Relaxed structures: LaYO3

In LaYO3, one Y atom in 8 was replaced by Ca, Sr or Ba. All runs used one cell of 40 atoms, in which the atoms and the lattice relaxed.

Ca substituting for Y in LaYO3 (Pnma), 1 in 8, spin-polarized, relaxed in r2SCAN:
40
Lattice="-6.097 -0.0022 -5.8794 6.0917 0.0113 -5.8739 -0.0095 -8.5467 0.0067" pbc="T T T"
O 0.393 -2.183 -10.953
O -1.228 -7.911 -9.913
O -1.201 -4.873 -9.947
La 0.294 -6.442 -8.938
La -0.298 -2.124 -8.734
O -3.445 -6.403 -8.046
O 2.675 -6.399 -8.038
O 1.199 -3.64 -7.661
O 1.156 -0.556 -7.707
O -1.868 -3.654 -7.009
O 4.248 -3.624 -7.026
O -1.88 -0.556 -6.988
O 4.176 -0.581 -7.008
O -0.384 -6.406 -6.641
La -3.393 -2.09 -5.986
La 2.744 -2.11 -5.972
Y -0.007 -4.269 -5.873
Y -0.003 0.005 -5.877
La -2.759 -6.428 -5.774
La 3.379 -6.447 -5.761
O 0.369 -2.131 -5.105
O 1.865 -7.981 -4.758
O -4.191 -7.957 -4.739
O -4.262 -4.914 -4.721
O 1.854 -4.884 -4.738
O -1.214 -4.898 -4.086
O -1.171 -7.981 -4.039
O -2.689 -2.139 -3.708
O 3.43 -2.134 -3.7
La 0.283 -6.414 -3.013
Y -3.053 -4.274 -2.936
Y 3.041 -4.268 -2.934
Y -3.049 -0.001 -2.94
Y 3.046 0.006 -2.937
La -0.309 -2.096 -2.808
O 1.187 -3.665 -1.8
O 1.213 -0.627 -1.834
O -0.408 -6.354 -0.793
Y -0.005 -4.273 0.003
Ca 0 0 0

Ca substituting for Y in LaYO3 (Pnma), 1 in 8, spin-polarized, relaxed in PBEsol:
40
Lattice="-6.0456 0.0004 -5.8425 6.0373 0.0113 -5.8339 -0.0077 -8.4901 0.0086" pbc="T T T"
O 0.393 -2.167 -10.872
O -1.226 -7.84 -9.858
O -1.201 -4.85 -9.892
La 0.295 -6.396 -8.887
La -0.3 -2.109 -8.669
O -3.42 -6.359 -7.985
O 2.648 -6.354 -7.975
O 1.195 -3.601 -7.598
O 1.153 -0.568 -7.644
O -1.841 -3.61 -6.977
O 4.215 -3.59 -6.987
O -1.861 -0.558 -6.951
O 4.154 -0.596 -6.977
O -0.383 -6.362 -6.606
La -3.369 -2.076 -5.955
La 2.718 -2.093 -5.939
Y -0.008 -4.239 -5.834
Y -0.004 0.006 -5.838
La -2.734 -6.385 -5.729
La 3.353 -6.402 -5.713
O 0.367 -2.116 -5.062
O -4.17 -7.882 -4.691
O 1.845 -7.921 -4.717
O -4.231 -4.889 -4.681
O 1.825 -4.869 -4.69
O -1.211 -4.877 -4.07
O -1.169 -7.911 -4.024
O -2.664 -2.125 -3.693
O 3.405 -2.12 -3.683
La 0.284 -6.369 -2.999
Y -3.027 -4.245 -2.917
Y 3.015 -4.239 -2.913
Y -3.023 0 -2.921
Y 3.019 0.006 -2.917
La -0.311 -2.082 -2.781
O 1.185 -3.629 -1.776
O 1.21 -0.639 -1.809
O -0.409 -6.312 -0.796
Y -0.004 -4.245 0.004
Ca 0 0 0

Sr substituting for Y in LaYO3 (Pnma), 1 in 8, spin-polarized, relaxed in r2SCAN:
40
Lattice="-6.1223 0.005 -5.9055 6.1097 -0.0023 -5.8923 0.0051 -8.5994 0.0021" pbc="T T T"
O 0.451 -2.265 -10.935
O -1.199 -4.883 -9.978
O -1.259 -7.866 -9.899
La 0.307 -6.435 -8.937
La -0.297 -2.173 -8.739
O -3.473 -6.444 -8.07
O 2.685 -6.44 -8.058
O 1.197 -3.706 -7.696
O 1.153 -0.585 -7.732
O 4.142 -0.664 -7.072
O -1.869 -3.706 -7.042
O 4.252 -3.662 -7.046
O -1.888 -0.576 -7.018
O -0.359 -6.443 -6.646
La 2.735 -2.157 -5.994
La -3.371 -2.143 -6.017
Y -0.004 -4.298 -5.898
Y -0.006 0.001 -5.899
La 3.363 -6.453 -5.779
La -2.742 -6.44 -5.802
O 0.352 -2.153 -5.15
O 1.881 -8.021 -4.778
O 1.862 -4.891 -4.753
O -4.15 -7.932 -4.724
O -4.26 -4.935 -4.75
O -1.161 -8.011 -4.063
O -1.205 -4.89 -4.1
O -2.692 -2.156 -3.738
O 3.465 -2.152 -3.726
La 0.289 -6.424 -3.056
Y -3.059 -4.297 -2.952
Y -3.061 0.003 -2.953
Y 3.057 -4.301 -2.945
La -0.314 -2.162 -2.858
Y 3.055 -0.001 -2.946
O 1.252 -0.731 -1.896
O 1.191 -3.714 -1.818
O -0.458 -6.331 -0.861
Y 0.003 -4.3 0.001
Sr 0 0 0

Sr substituting for Y in LaYO3 (Pnma), 1 in 8, spin-polarized, relaxed in PBEsol:
40
Lattice="-6.0719 0.0038 -5.8603 6.0577 -0.0035 -5.8454 0.005 -8.5518 0.0003" pbc="T T T"
O 0.454 -2.256 -10.841
O -1.198 -4.868 -9.911
O -1.266 -7.799 -9.844
La 0.309 -6.402 -8.883
La -0.302 -2.165 -8.661
O -3.454 -6.411 -7.997
O 2.653 -6.407 -7.984
O 1.158 -0.606 -7.656
O 1.197 -3.672 -7.625
O -1.842 -3.669 -7.002
O 4.223 -3.633 -7
O 4.128 -0.693 -7.035
O -1.86 -0.593 -6.978
O -0.365 -6.409 -6.607
La -3.351 -2.137 -5.985
La 2.708 -2.145 -5.961
Y -0.005 -4.276 -5.853
Y -0.007 0 -5.853
La -2.717 -6.407 -5.745
La 3.342 -6.415 -5.721
O 0.356 -2.143 -5.098
O 1.85 -7.959 -4.728
O -4.138 -7.859 -4.67
O -4.232 -4.918 -4.705
O 1.832 -4.883 -4.703
O -1.206 -4.879 -4.081
O -1.167 -7.945 -4.049
O -2.662 -2.145 -3.721
O 3.445 -2.141 -3.708
La 0.292 -6.386 -3.044
Y -3.033 -4.274 -2.93
Y 3.031 -4.278 -2.923
Y -3.036 0.002 -2.93
Y 3.029 -0.002 -2.923
La -0.318 -2.15 -2.822
O 1.257 -0.752 -1.861
O 1.189 -3.683 -1.795
O -0.463 -6.296 -0.865
Y 0.002 -4.276 0
Sr 0 0 0

Ba substituting for Y in LaYO3 (Pnma), 1 in 8, spin-polarized, relaxed in r2SCAN:
40
Lattice="-6.1673 0.0663 -5.9966 6.0716 -0.0193 -5.8965 0.0599 -8.6596 0.0352" pbc="T T T"
O 0.556 -2.31 -10.906
O -1.351 -7.888 -10.04
O -1.15 -4.849 -10.033
La 0.275 -6.526 -9.021
Y 3.001 -8.593 -8.862
Y -3.055 -4.341 -8.945
Y -3.07 0.003 -8.899
La -0.29 -2.276 -8.802
Y 3.088 -4.372 -8.734
O -3.492 -6.494 -8.125
O 2.655 -6.42 -8.013
O 0.912 -0.483 -7.884
O 1.286 -3.655 -7.668
O -1.797 -3.892 -7.118
O 4.365 -3.476 -7.045
O -2.181 -0.601 -6.966
O 3.739 -0.252 -6.854
O -0.361 -6.541 -6.688
Y 0.101 -4.453 -5.978
Y -6.113 -4.242 -5.986
La 2.681 -2.08 -5.996
Y -0.213 -0.018 -5.994
La 3.441 -6.678 -5.791
La -2.76 -6.42 -5.834
La -3.186 -2.493 -5.834
O 0.225 -2.211 -5.342
O -4.068 -4.735 -4.818
O 1.766 -8.248 -4.691
O 1.86 -5.057 -4.697
O -4.289 -7.71 -4.602
O -1.354 -7.829 -4.237
O -1.072 -4.692 -4.05
O 3.446 -2.214 -3.726
O -2.608 -2.086 -3.598
La 0.324 -6.527 -3.103
La -0.253 -2.425 -3.068
O 0.86 -0.309 -2.619
O 1.357 -3.592 -1.721
O -0.435 -6.292 -0.891
Ba 0.119 -0.163 -0.156

Ba substituting for Y in LaYO3 (Pnma), 1 in 8, spin-polarized, relaxed in PBEsol:
40
Lattice="-6.1063 0.0693 -5.958 6.0175 -0.0175 -5.8647 0.0606 -8.5939 0.0387" pbc="T T T"
O 0.564 -2.279 -10.82
O -1.349 -7.789 -9.982
O -1.097 -4.744 -9.924
La 0.286 -6.436 -8.964
Y -3.034 -4.31 -8.89
Y -3.072 -0.006 -8.857
Y 2.974 -8.538 -8.832
Y 3.082 -4.325 -8.682
La -0.307 -2.284 -8.733
O -3.461 -6.444 -8.067
O 2.621 -6.371 -7.989
O 0.934 -0.517 -7.839
O 1.285 -3.623 -7.605
O -1.786 -3.887 -7.057
O 4.34 -3.409 -7.013
O -2.121 -0.643 -6.971
O 3.722 -0.23 -6.845
O -0.349 -6.49 -6.662
La 2.638 -2.031 -5.981
Y -0.194 -0.017 -5.979
Y 0.109 -4.421 -5.919
Y -6.064 -4.191 -5.944
La 3.373 -6.654 -5.777
La -2.72 -6.346 -5.799
La -3.156 -2.471 -5.81
O 0.232 -2.198 -5.3
O -4.022 -4.685 -4.783
O 1.795 -8.202 -4.727
O 1.84 -5.065 -4.652
O -4.248 -7.627 -4.578
O -1.338 -7.775 -4.236
O -1.05 -4.681 -4.012
O 3.392 -2.198 -3.723
O -2.564 -2.072 -3.588
La 0.319 -6.51 -3.07
La -0.234 -2.371 -3.033
O 0.825 -0.309 -2.502
O 1.357 -3.55 -1.69
O -0.448 -6.237 -0.874
Ba 0.104 -0.161 -0.114
